Relaxed structures: MgS

In MgS, one Mg atom in 24 (site 2 of 2) was replaced by Ca, Au or Bi. All runs used one cell of 48 atoms, in which the atoms and the lattice relaxed.

MgS (Pmmn), relaxed in HSE06:
{"group": "Pmmn", "origin": 2, "cell": {"a": 4.042, "b": 12.39, "c": 5.872}, "sites": [["Mg", "2a", 0.25, 0.25, 0.0803], ["Mg", "4e", 0.25, 0.5993, 0.424], ["S", "2b", 0.25, 0.75, 0.1561], ["S", "4e", 0.25, 0.0958, 0.3386]]}

Ca substituting for Mg (site 2 of 2) in MgS (Pmmn), 1 in 24, relaxed in HSE06:
48
Lattice="-8.1178 0.019 -5.8801 8.1178 0.019 -5.8801 0 -12.4692 0.0404" pbc="T T T"
S -1.994 -8.122 -9.74
S 2.029 -8.114 -9.695
S -2.037 -4.296 -9.735
S 2.029 -4.428 -9.65
Mg -1.991 -10.549 -9.264
Ca 2.029 -1.785 -9.338
Mg 2.029 -10.498 -9.249
Mg -2.066 -1.865 -9.245
Mg -4.044 -8.075 -8.38
Mg -4.071 -4.327 -8.353
Mg 0.003 -8.101 -8.312
Mg 4.056 -8.101 -8.312
Mg -0.039 -4.368 -8.304
Mg 4.098 -4.368 -8.304
S -4.034 -10.5 -7.921
S -4.095 -1.892 -7.869
S 0.012 -10.544 -7.837
S 4.047 -10.544 -7.837
S -0.137 -1.958 -7.752
S 4.195 -1.958 -7.752
S -4.069 -6.213 -6.784
S -0.018 -6.24 -6.734
S 4.077 -6.24 -6.734
Mg -4.035 -12.382 -6.39
Mg -0.034 0.018 -6.331
Mg 4.093 0.018 -6.331
Mg -6.088 -6.265 -5.38
Mg -2.057 -6.224 -5.374
Mg 2.029 -6.222 -5.38
Mg 6.116 -6.224 -5.374
S -6.088 -12.2 -5.1
S -2.068 -0.001 -4.954
S 2.029 0.009 -4.987
S 6.127 -0.001 -4.954
S -2.065 -8.141 -3.86
S 2.029 -8.137 -3.867
S -2.022 -4.315 -3.855
S 2.029 -4.303 -3.872
Mg -2.068 -10.568 -3.383
Mg 2.029 -10.567 -3.391
Mg -1.993 -1.884 -3.365
Mg 2.029 -1.869 -3.412
Mg -0.015 -8.094 -2.5
Mg 0.012 -4.346 -2.473
S -0.025 -10.519 -2.041
S 0.036 -1.911 -1.989
S 0.01 -6.232 -0.904
Mg -0.024 -12.401 -0.51

Au substituting for Mg (site 2 of 2) in MgS (Pmmn), 1 in 24, spin-polarized, relaxed in HSE06:
48
Lattice="-8.1417 -0.0198 -5.8048 8.1417 -0.0198 -5.8048 0 -12.4389 -0.0412" pbc="T T T"
S -2.057 -8.181 -9.675
S 2.035 -8.197 -9.679
S -2.067 -4.337 -9.693
S 2.035 -4.346 -9.697
Mg -2.043 -10.594 -9.161
Mg -2.152 -1.931 -9.229
Mg 2.035 -10.578 -9.106
Au 2.035 -1.612 -8.735
Mg 0.025 -4.351 -8.386
Mg 4.046 -4.351 -8.386
Mg -4.087 -8.159 -8.29
Mg -0.005 -8.091 -8.32
Mg 4.076 -8.091 -8.32
Mg -4.081 -4.41 -8.28
S -4.09 -10.59 -7.791
S -0.02 -10.501 -7.776
S 4.09 -10.501 -7.776
S -0.146 -1.9 -7.823
S 4.217 -1.9 -7.823
S -4.094 -1.989 -7.748
S 0.001 -6.206 -6.77
S 4.07 -6.206 -6.77
S -4.071 -6.285 -6.731
Mg 0.004 -12.426 -6.324
Mg 4.067 -12.426 -6.324
Mg -4.073 -0.077 -6.228
Mg -2.017 -6.247 -5.39
Mg 2.035 -6.243 -5.398
Mg 6.088 -6.247 -5.39
Mg -6.106 -6.24 -5.347
S -2.016 -12.436 -4.946
S 6.087 -12.436 -4.946
S 2.035 -0.053 -4.911
S -6.106 -12.438 -4.847
S -2.014 -8.161 -3.87
S 2.035 -8.179 -3.888
S -2.004 -4.317 -3.888
S 2.035 -4.331 -3.869
Mg -2.028 -10.574 -3.356
Mg 2.035 -10.601 -3.388
Mg -1.919 -1.911 -3.425
Mg 2.035 -1.923 -3.334
Mg 0.016 -8.139 -2.486
Mg 0.01 -4.391 -2.475
S 0.019 -10.57 -1.986
S 0.023 -1.969 -1.943
S 0 -6.266 -0.926
Mg 0.002 -0.057 -0.423

Bi substituting for Mg (site 2 of 2) in MgS (Pmmn), 1 in 24, spin-polarized, relaxed in HSE06:
48
Lattice="-8.1234 0.014 -5.8869 8.1234 0.014 -5.8869 0 -12.4897 0.0294" pbc="T T T"
S -1.998 -8.143 -9.763
S -2.04 -4.325 -9.761
S 2.031 -8.146 -9.696
S 2.031 -4.433 -9.648
Mg -1.991 -10.569 -9.307
Mg -2.079 -1.905 -9.302
Mg 2.031 -10.533 -9.212
Bi 2.031 -1.411 -9.046
Mg -4.05 -8.105 -8.4
Mg -4.075 -4.359 -8.368
Mg -0.019 -4.422 -8.362
Mg 4.08 -4.422 -8.362
Mg -0.002 -8.118 -8.332
Mg 4.064 -8.118 -8.332
S -4.03 -10.537 -7.969
S -4.089 -1.917 -7.909
S -0.019 -10.561 -7.845
S 4.08 -10.561 -7.845
S -0.223 -2.034 -7.668
S 4.285 -2.034 -7.668
S -0.022 -6.264 -6.752
S 4.084 -6.264 -6.752
S -4.081 -6.244 -6.8
Mg -4.027 -12.43 -6.445
Mg -0.03 -12.459 -6.304
Mg 4.091 -12.459 -6.304
Mg -6.093 -6.268 -5.363
Mg -2.062 -6.247 -5.401
Mg 2.031 -6.245 -5.402
Mg 6.124 -6.247 -5.401
S -6.093 -12.082 -5.206
S -2.083 -0.013 -4.966
S 2.031 -0.007 -4.993
S 6.145 -0.013 -4.966
S -2.064 -8.157 -3.876
S 2.031 -8.163 -3.886
S -2.022 -4.339 -3.874
S 2.031 -4.326 -3.886
Mg -2.07 -10.583 -3.42
Mg 2.031 -10.592 -3.413
Mg -1.982 -1.919 -3.415
Mg 2.031 -1.894 -3.426
Mg -0.012 -8.119 -2.513
Mg 0.013 -4.373 -2.481
S -0.032 -10.551 -2.082
S 0.027 -1.931 -2.022
S 0.019 -6.258 -0.913
Mg -0.035 -12.444 -0.558
